Relaxed structures: Ga4PAs2Sb

Superlattices of Ga4PAs2Sb and Al4PAs2Sb were built with (100) interfaces. Each has n planes of Ga and then n of Al, and n was varied. Indices refer to the conventional cell of the ordered crystal (Amm2). On the tetragonal axes of the simpler crystal in which P and Sb aren't told apart, (100) is of the type {100}. Each stands free: its atoms and lattice relaxed, so the two kinds of layer share one in-plane lattice. The two pure crystals are given unstrained, in the same structure.

Ga4PAs2Sb (Amm2), relaxed in r2SCAN (GPAW):
{"group": "Amm2", "cell": {"a": 4.063, "b": 8.13, "c": 11.478}, "sites": [["As", "4d", 0, 0.2496, 0.3748], ["Ga", "2a", 0, 0, 0.5051], ["Ga", "2a", 0, 0, 0.9905], ["Ga", "4e", 0.5, 0.2369, 0.7519], ["P", "2b", 0.5, 0, 0.6258], ["Sb", "2b", 0.5, 0, 0.1252]]}

Al2Ga2PAs2Sb (Amm2), 1 + 1 superlattice, relaxed in r2SCAN (GPAW):
{"group": "Amm2", "cell": {"a": 4.066, "b": 8.14, "c": 11.493}, "sites": [["Al", "2a", 0, 0, 0.0121], ["Al", "2a", 0, 0, 0.4934], ["As", "4d", 0, 0.2478, 0.6246], ["Ga", "4e", 0.5, 0.2378, 0.248], ["P", "2b", 0.5, 0, 0.3742], ["Sb", "2b", 0.5, 0, 0.8751]]}

Al2Ga2PAs2Sb (Cm), 2 + 2 superlattice, relaxed in PBE (VASP):
{"group": "Cm", "cell": {"a": 11.601, "b": 8.22, "c": 8.211, "beta": 90.0}, "sites": [["Al", "2a", 0.0066, 0.5, 0.9998], ["Al", "2a", 0.4876, 0.5, 0.0012], ["Al", "4b", 0.2523, 0.266, 0.2496], ["As", "4b", 0.3744, 0.2503, 0.4994], ["As", "4b", 0.375, 0.2477, 0.0003], ["Ga", "2a", 0.0052, 0.5, 0.5009], ["Ga", "2a", 0.4911, 0.5, 0.4996], ["Ga", "4b", 0.2516, 0.2636, 0.7496], ["P", "2a", 0.1257, 0.5, 0.2492], ["P", "2a", 0.1258, 0.5, 0.7508], ["Sb", "2a", 0.1247, 0, 0.7513], ["Sb", "2a", 0.1266, 0, 0.2493]]}

Al2Ga2PAs2Sb (Cm), 2 + 2 superlattice, relaxed in r2SCAN (GPAW):
{"group": "Cm", "cell": {"a": 11.493, "b": 8.14, "c": 8.132, "beta": 90.01}, "sites": [["Al", "2a", 0.0123, 0, 0.9995], ["Al", "2a", 0.4942, 0, 0.0005], ["Al", "4b", 0.2478, 0.2348, 0.7499], ["As", "4b", 0.1251, 0.25, 0.5003], ["As", "4b", 0.1253, 0.2522, 0], ["Ga", "2a", 0.0083, 0, 0.4998], ["Ga", "2a", 0.4953, 0, 0.4989], ["Ga", "4b", 0.248, 0.2373, 0.2508], ["P", "2a", 0.3741, 0, 0.2495], ["P", "2a", 0.3747, 0, 0.7504], ["Sb", "2a", 0.374, 0.5, 0.7504], ["Sb", "2a", 0.3747, 0.5, 0.249]]}
